Relaxed structures: InAlGaN3

One point defect at a time was put into InAlGaN3: Ga vacancy; In vacancy (site 2 of 2). The perfect cell has 24 atoms. Its lattice was held, and the atoms relaxed.

InAlGaN3 (Pmm2), relaxed in PBE (VASP):
{"group": "Pmm2", "cell": {"a": 3.279, "b": 9.899, "c": 4.668}, "sites": [["Al", "2g", 0, 0.3324, 0.9993], ["Ga", "2h", 0.5, 0.1722, 0.4987], ["In", "1a", 0, 0, 0.996], ["In", "1d", 0.5, 0.5, 0.4992], ["N", "1b", 0, 0.5, 0.8004], ["N", "1c", 0.5, 0, 0.2932], ["N", "2g", 0, 0.1843, 0.7385], ["N", "2h", 0.5, 0.3225, 0.2191]]}

A neutral Ga vacancy in InAlGaN3 (Pmm2), 24-atom cell, spin-polarized, relaxed in PBE (VASP):
23
Lattice="0 -3.2792 4.6683 0 -3.2792 -4.6683 9.8989 3.2792 0" pbc="T T T"
In 0.03 -3.247 -4.616
N 8.064 -0.005 -3.459
In 4.965 -1.64 -2.373
Ga 8.207 -1.64 -2.335
N 9.897 -1.64 -1.357
N 9.597 1.64 -1.201
N 6.722 -1.64 -1.039
N 3.446 -1.64 -0.904
Al 3.319 -3.297 0.008
Al 6.617 -3.279 -0.021
Al 3.319 0.018 0.008
Al 6.617 0 -0.021
In 0.03 -3.311 0.052
N 4.976 -3.278 0.926
N 4.976 -0.001 0.926
N 1.838 -3.096 1.123
N 1.838 -0.183 1.123
N 8.064 0.005 1.209
In 4.908 -1.64 2.317
Ga 8.106 -1.64 2.286
Ga 1.7 -1.64 2.383
N 6.654 -1.64 3.629
N 3.195 -1.64 3.665

A neutral In vacancy (site 2 of 2) in InAlGaN3 (Pmm2), 24-atom cell, spin-polarized, relaxed in PBE (VASP):
{"group": "Fmm2", "cell": {"a": 6.558, "b": 19.798, "c": 9.337}, "sites": [["Al", "16e", 0.2475, 0.0847, 0.0007], ["Ga", "8c", 0, 0.1636, 0.2482], ["Ga", "8c", 0, 0.1638, 0.7498], ["In", "4a", 0, 0, 0.7531], ["In", "8b", 0.25, 0.25, 0.0011], ["N", "8c", 0, 0.0892, 0.8905], ["N", "8c", 0, 0.1, 0.405], ["N", "8c", 0, 0.2498, 0.853], ["N", "8d", 0.228, 0, 0.5864], ["N", "16e", 0.2493, 0.1585, 0.1314]]}
